Crystal record: Ti4CoNi3 (P-1)

Ti4CoNi3 was built from MnCo (Pmma) by replacing 75% of the Co by Ni in an ordered pattern, then replacing Mn by Ti, then rearranging the Ni and Co atoms into a pattern of space group P-1.

Method
Structure relaxed by r2SCAN in our DFT code. Also run on that structure: the hybrid HSE06 (our DFT code). Relaxed separately: PBEsol (our DFT code).

Computing times, on virtual CPUs of a shared AMD EPYC server
Method | k-points | One run
r2SCAN (our DFT code) | 6×5×5 | 3.3 min on 2 CPUs
r2SCAN (VASP) | 6×5×5 | not given
PBEsol (our DFT code) | 6×5×5 | 2.5 min on 1 CPU
r2SCAN+rVV10 (our DFT code) | 6×5×5 | 98 s on 2 CPUs
HSE06 (our DFT code) | 6×5×5 | 2.8 min on 8 CPUs
One run is the wall time to compute the 16-atom cell from scratch, at fixed geometry with those k-points, plus any analysis of its bands, orbitals and charges, which differs between methods.

The properties listed below are for a state with no moment on Co or Ni. HSE06 tends to make a metal's bands too wide and its moments too large, so a GGA is often nearer to measurement. The density of states is a broadened average over interpolated bands, and can be 20% or more from the value at the Fermi level itself. The k-mesh alone can make changes of about 3% in the density of states, so its trend here is hardly resolved.

Structure
The crystal is triclinic (P-1). Its primitive cell in extended XYZ format, in Å:
16
Lattice="-0.001 -5.6801 -0.6252 4.0227 0.5135 4.729 -4.0225 0.512 4.729" pbc="T T T"
Ti -1.028 -4.732 5.087
Ti 3.037 -1.894 5.428
Ti -1.029 -1.879 5.437
Ti 3.038 -4.744 5.145
Ti -2.995 -2.778 3.315
Ti 0.984 0.089 3.606
Ti -2.995 0.076 3.665
Ti 0.985 -2.761 3.324
Ni -1.012 -1.269 2.952
Ni -1.008 -3.577 7.379
Ni -1.001 -0.742 7.691
Ni 1.007 -0.566 6.102
Ni 1.011 -3.899 1.07
Ni 1 -3.401 5.789
Co -1.004 -4.097 2.682
Co 1.003 -1.072 1.34

Properties
Method | Formation energy (eV/atom) | Volume per atom (Å³) | Bulk modulus (GPa) | Density of states within 0.4 eV of E_F (states/eV per atom)
r2SCAN | −0.375 | 13.35 | n/a | 0.72
HSE06 | n/a | n/a | n/a | 0.49
PBEsol | −0.416 | 13.13 | 162 | 0.83

It has no band gap in r2SCAN. It has none in HSE06 either. The force field EAM has no result, as it relaxes the crystal to another structure.

Stability
At 0 K, PBEsol finds no imaginary vibration at the zone centre. In r2SCAN another ordering, of space group Cm, lies 4 meV/atom lower.